ScZr4Al (Cmmm)

ScZr4Al was built from ScZr4In (Cmmm) by replacing In by Al.

How was it computed?
The DFT code relaxed the cell in PBEsol, with the DFT code's soft PAW datasets, plane waves to 420 eV, Gaussian smearing of 0.1 eV. A copy was also relaxed with the hybrid HSE06, the machine-learned potential PET-MAD-S 1.6 and r2SCAN.

Computing times, on virtual CPUs of a shared Intel Xeon server
Method | k-points | One run
PBEsol | 9×9×9 | 1.9 min on 1 CPU
r2SCAN | 9×9×9 | 2.4 min on 1 CPU
HSE06 | 7×7×7 | 1.8 min on 6 CPUs
PET-MAD-S 1.6 | n/a | under 1 s on 1 CPU
One run is the wall time to compute the 6-atom cell from scratch, at fixed geometry with those k-points, plus any analysis of its bands, orbitals and charges, which differs between methods.

HSE06 tends to make a metal's bands too wide and its moments too large, so a GGA is often nearer to measurement. The density of states is a broadened average over interpolated bands, and can be 20% or more from the value at the Fermi level itself.

Where are the atoms?
Orthorhombic, Cmmm (No. 65), with a = 4.346 Å, b = 13.549 Å, c = 4.307 Å
Sc 2a (0, 0, 0)
Zr 4i (0, 0.3367, 0), 4j (0, 0.1656, 1/2)
Al 2c (0, 1/2, 1/2)

What is known of its stability?
At 0 K, PBEsol finds no imaginary vibration at the zone centre.

What does the calculation predict?
Property | PBEsol | HSE06 | PET-MAD-S 1.6 | r2SCAN
Formation energy (eV/atom) | −0.160 | −0.140 | −0.155 | −0.158
Volume per atom (Å³) | 21.13 | 22.28 | 22.07 | 22.00
Bulk modulus (GPa) | 91 | n/a | 74 | 87
Density of states at E_F (states/eV per atom) | 1.30 | 0.76 | n/a | 1.27
Shear modulus (GPa) | 30 | n/a | 28 | 31
Debye temperature from elasticity (K) | 276 | n/a | 269 | 285
Highest phonon at Γ (cm⁻¹) | 239 | 235 | 251 | 235

It has no band gap in PBEsol, and the states at the Fermi level are mainly Zr d. It has none in HSE06 either.